Relaxed structures: WMoO6

In WMoO6, every Mo atom was replaced by S, Cr, Se or Te. Each began in the structure of WMoO6, and the atoms and the lattice relaxed within its symmetry.

WSO6 (P4/mmm), unstable to distortion according to a learned potential, relaxed in PBEsol (VASP):
{"group": "P4/mmm", "cell": {"a": 3.708, "c": 7.023}, "sites": [["O", "2e", 0, 0.5, 0.5], ["O", "2f", 0, 0.5, 0], ["O", "2g", 0, 0, 0.229], ["S", "1a", 0, 0, 0], ["W", "1b", 0, 0, 0.5]]}

WSeO6 (P4/mmm), held on the lattice of WMoO6, relaxed in PBEsol (VASP):
{"group": "P4/mmm", "cell": {"a": 3.8, "c": 7.599}, "sites": [["O", "2e", 0, 0.5, 0.5], ["O", "2f", 0, 0.5, 0], ["O", "2g", 0, 0, 0.2487], ["Se", "1a", 0, 0, 0], ["W", "1b", 0, 0, 0.5]]}
